Relaxed structures: PtRu3

A uniaxial stress strained PtRu3 along [1-100]. Positive strain is tensile. Indices refer to the conventional cell of the ordered crystal (R-3m). On the cubic axes of the simpler crystal in which Ru and Pt aren't told apart, [1-100] is of the type <211>. The atoms and the rest of the lattice relaxed, so that the only stress is the imposed one.

PtRu3 (R-3m), -1.5% uniaxial strain along [1-100], relaxed in PBEsol (VASP):
{"group": "C2/m", "cell": {"a": 4.579, "b": 2.697, "c": 8.992, "beta": 100.05}, "sites": [["Pt", "2a", 0, 0, 0], ["Ru", "2d", 0, 0.5, 0.5], ["Ru", "4i", 0.2467, 0, 0.7407]]}

PtRu3 (R-3m), -3% uniaxial strain along [1-100], relaxed in PBEsol (VASP):
{"group": "C2/m", "cell": {"a": 4.509, "b": 2.712, "c": 9.018, "beta": 100.19}, "sites": [["Pt", "2a", 0, 0, 0], ["Ru", "2d", 0, 0.5, 0.5], ["Ru", "4i", 0.2464, 0, 0.7407]]}

PtRu3 (R-3m), -4.5% uniaxial strain along [1-100], relaxed in PBEsol (VASP):
{"group": "C2/m", "cell": {"a": 4.439, "b": 2.732, "c": 9.04, "beta": 100.4}, "sites": [["Pt", "2a", 0, 0, 0], ["Ru", "2d", 0, 0.5, 0.5], ["Ru", "4i", 0.246, 0, 0.7407]]}

PtRu3 (R-3m), -4.5% uniaxial strain along [1-100], other dimensions held, relaxed in PBEsol (VASP):
{"group": "C2/m", "cell": {"a": 4.439, "b": 2.684, "c": 8.952, "beta": 99.51}, "sites": [["Pt", "2a", 0, 0, 0], ["Ru", "2d", 0, 0.5, 0.5], ["Ru", "4i", 0.2445, 0, 0.741]]}
